Relaxed structures: BN

In BN, every N atom was replaced by P or As. Each began in the structure of BN, and the atoms and the lattice relaxed within its symmetry.

BN (Fmm2), relaxed in vdW-DF-cx (SIESTA):
{"group": "Fmm2", "cell": {"a": 2.529, "b": 6.28, "c": 4.371}, "sites": [["B", "4a", 0, 0, 0.9998], ["N", "4a", 0, 0, 0.3335]]}

BP (Fmm2), relaxed in rev-vdW-DF2 (Quantum ESPRESSO):
{"group": "Fmm2", "cell": {"a": 3.216, "b": 7.389, "c": 5.556}, "sites": [["B", "4a", 0, 0, 0.9998], ["P", "4a", 0, 0, 0.3335]]}

BP (Fmm2), relaxed in vdW-DF-cx (SIESTA):
{"group": "Fmm2", "cell": {"a": 3.256, "b": 7.142, "c": 5.618}, "sites": [["B", "4a", 0, 0, 0.9998], ["P", "4a", 0, 0, 0.3335]]}

BAs (Fmm2), relaxed in rev-vdW-DF2 (Quantum ESPRESSO) (doubtful):
{"group": "Fmm2", "cell": {"a": 3.396, "b": 7.653, "c": 5.865}, "sites": [["As", "4a", 0, 0, 0.3335], ["B", "4a", 0, 0, 0.9998]]}

BAs (Fmm2), relaxed in LDA (GPAW):
{"group": "Fmm2", "cell": {"a": 3.349, "b": 7.509, "c": 5.784}, "sites": [["As", "4a", 0, 0, 0.3335], ["B", "4a", 0, 0, 0.9998]]}

BAs (Fmm2), relaxed in r2SCAN+rVV10 (VASP):
{"group": "Fmm2", "cell": {"a": 3.37, "b": 7.736, "c": 5.825}, "sites": [["As", "4a", 0, 0, 0.3334], ["B", "4a", 0, 0, 0.9999]]}

BAs (Fmm2), relaxed in vdW-DF-cx (SIESTA):
{"group": "Fmm2", "cell": {"a": 3.416, "b": 7.474, "c": 5.897}, "sites": [["As", "4a", 0, 0, 0.3335], ["B", "4a", 0, 0, 0.9998]]}
